Trigonal HgBe2S2Te from first principles

This crystal was derived from HgZn2S2Te (P3m1; itself made from ZnS by substitution) by replacing Zn by Be.

Method
r2SCAN: meta-GGA DFT (VASP), gave the structure
PBEsol: plane-wave DFT (VASP), relaxed for itself
PET-OMAD-S: machine-learned potential, relaxed for itself

Computing times, on virtual CPUs of a shared Intel Xeon server
Method | k-points | One run
r2SCAN (VASP) | 11×11×2 | 5.6 min on 4 CPUs
PBEsol (VASP) | 11×11×2 | 5.7 min on 1 CPU
r2SCAN-L (VASP) | 11×11×2 | 31 min on 2 CPUs
HSE06 (VASP) | 6×6×1 | 17 min on 16 CPUs
PET-OMAD-S | n/a | under 1 s on 1 CPU
One run is the wall time to compute the 12-atom cell from scratch, at fixed geometry with those k-points, plus any analysis of its bands, orbitals and charges, which differs between methods.

An atom moved by 0.9 Å as the cell relaxed, so its bonds may not be those that it was built with. The cell's proportions changed by 23% as it relaxed. A machine-learned potential finds that this structure, once disturbed, distorts and gains at least 17 meV per atom. The formation energy's elemental references include the S8 molecule. The density of states is a broadened average over interpolated bands, and can be 20% or more from the value at the Fermi level itself.

Structure
The crystal is trigonal (P3m1). Its primitive cell in POSCAR format:
HgBe2S2Te
1.0
3.5766 0 0
-1.7883 3.0974 0
0 0 22.3128
S Be Te Hg
4 4 2 2
Direct
0.6667 0.3333 0.8166
0.3333 0.6667 0.2235
0 0 0.6916
0 0 0.1001
0.3333 0.6667 0.8413
0.6667 0.3333 0.7168
0.3333 0.6667 0.1319
0 0 0.0087
0.3333 0.6667 0.9568
0.6667 0.3333 0.4107
0.6667 0.3333 0.2911
0 0 0.561

Properties
Method | Formation energy (eV/atom) | Volume per atom (Å³) | Density of states within 0.4 eV of E_F (states/eV per atom)
r2SCAN | −0.550 | 20.60 | 0.25
PBEsol | −0.471 | 19.75 | 0.25
PET-OMAD-S | −0.489 | 19.68 | n/a

It has no band gap in r2SCAN, and the states at the Fermi level are mainly Te p and S p.

Stability
At 0 K, PET-OMAD-S finds a vibration that is very soft or unstable.